Relaxed structures: PbCdTe2

One point defect at a time was put into PbCdTe2: Pb-on-Cd antisite; Cd-on-Te antisite; H interstitial. The perfect cell has 28 atoms. Its lattice was held, and the atoms relaxed.

A neutral Pb-on-Cd antisite in PbCdTe2 (R-3m), 28-atom cell, relaxed in PBEsol (GPAW):
{"group": "R-3", "cell": {"a": 11.624, "c": 21.423}, "sites": [["Cd", "18f", 0.0444, 0.2359, 0.166], ["Pb", "3a", 0, 0, 0], ["Pb", "3b", 0, 0, 0.5], ["Pb", "18f", 0.0531, 0.2373, 0.6652], ["Te", "6c", 0, 0, 0.2437], ["Te", "18f", 0.0466, 0.2368, 0.9089], ["Te", "18f", 0.0544, 0.252, 0.4221]]}

A neutral Cd-on-Te antisite in PbCdTe2 (R-3m), 28-atom cell, relaxed in PBEsol (GPAW):
{"group": "R3", "cell": {"a": 11.624, "c": 21.423}, "sites": [["Cd", "3a", 0, 0, 0.4971], ["Cd", "3a", 0, 0, 0.7687], ["Cd", "9b", 0.0462, 0.2384, 0.1653], ["Cd", "9b", 0.1325, 0.714, 0.5022], ["Pb", "3a", 0, 0, 0.0007], ["Pb", "9b", 0.0489, 0.2353, 0.6672], ["Pb", "9b", 0.1433, 0.7145, 0.9983], ["Te", "3a", 0, 0, 0.242], ["Te", "9b", 0.0376, 0.2341, 0.9105], ["Te", "9b", 0.0503, 0.2404, 0.4214], ["Te", "9b", 0.1427, 0.7157, 0.7569], ["Te", "9b", 0.1468, 0.7187, 0.2421]]}

A neutral H interstitial in PbCdTe2 (R-3m), 28-atom cell, relaxed in PBEsol (GPAW):
{"group": "R3", "cell": {"a": 11.624, "c": 21.423}, "sites": [["Cd", "3a", 0, 0, 0.0693], ["Cd", "9b", 0.0463, 0.2377, 0.7372], ["Cd", "9b", 0.1333, 0.7223, 0.069], ["H", "3a", 0, 0, 0.2512], ["Pb", "3a", 0, 0, 0.5697], ["Pb", "9b", 0.0549, 0.257, 0.235], ["Pb", "9b", 0.14, 0.7106, 0.5685], ["Te", "3a", 0, 0, 0.3318], ["Te", "3a", 0, 0, 0.8124], ["Te", "9b", 0.044, 0.2345, 0.9924], ["Te", "9b", 0.0475, 0.234, 0.4766], ["Te", "9b", 0.1419, 0.7112, 0.3277], ["Te", "9b", 0.1492, 0.7175, 0.8143]]}
